Crystal record: Gd2ZrO5 (Cmcm)

The starting structure is a calculated one, made by putting other elements into a structure from the Materials Project or the Crystallography Open Database and relaxing it with the learned potential PET-OMat.

Our DFT code relaxed the cell in PBEsol, with our DFT code's soft PAW datasets, plane waves to 420 eV, Gaussian smearing of 0.02 eV. That geometry also served for the hybrid HSE06 (our DFT code).

Computing times, on virtual CPUs of a shared AMD EPYC server
Method | k-points | One run
PBEsol (our DFT code) | 6×6×2 | 96 s on 2 CPUs
r2SCAN (VASP) | 6×6×2 | not given
r2SCAN+SOC (VASP) | 6×6×2 | not given
TASK (VASP) | 6×6×2 | not given
HSE06 (our DFT code) | 4×4×1 | 2.4 min on 2 CPUs
HSEsol (our DFT code) | 4×4×1 | 2.2 min on 2 CPUs
One run is the wall time to compute the 16-atom cell from scratch, at fixed geometry with those k-points, plus any analysis of its bands, orbitals and charges, which differs between methods.

PBEsol: Without U the 4f levels lie too near the Fermi level. HSE06: An open 4f shell can settle in one of several states, which need not be the lowest. Bulk Gd2ZrO5 was computed with parallel spins. At its relaxed geometry under PBEsol, the lower of two antiparallel starts ends within 15 meV per magnetic atom, so the true order is left open.

Property | Method and value
Band gap (eV) | PBEsol gives 3.16, HSE06 gives 5.34
Formation energy (eV/atom) | PBEsol gives −3.514
Spin moment per atom (μB) | PBEsol gives 1.75, HSE06 gives 1.75
Volume per atom (Å³) | PBEsol gives 15.87

In PBEsol the valence edge is mainly O p and Gd f; the conduction edge is mainly Gd f.

At 0 K, PBEsol finds no imaginary vibration at the zone centre.

data_Gd2ZrO5
_symmetry_space_group_name_H-M 'Cmcm'
_symmetry_Int_Tables_number 63
_cell_length_a 4.11
_cell_length_b 11.343
_cell_length_c 10.894
_cell_angle_alpha 90
_cell_angle_beta 90
_cell_angle_gamma 90
loop_
_atom_site_label
_atom_site_fract_x
_atom_site_fract_y
_atom_site_fract_z
O1 0 0.7338 0.25
O2 0 0.0488 0.1191
O3 0 0.2883 0.0877
Zr1 0 0.1755 0.25
Gd1 0 0.1397 0.567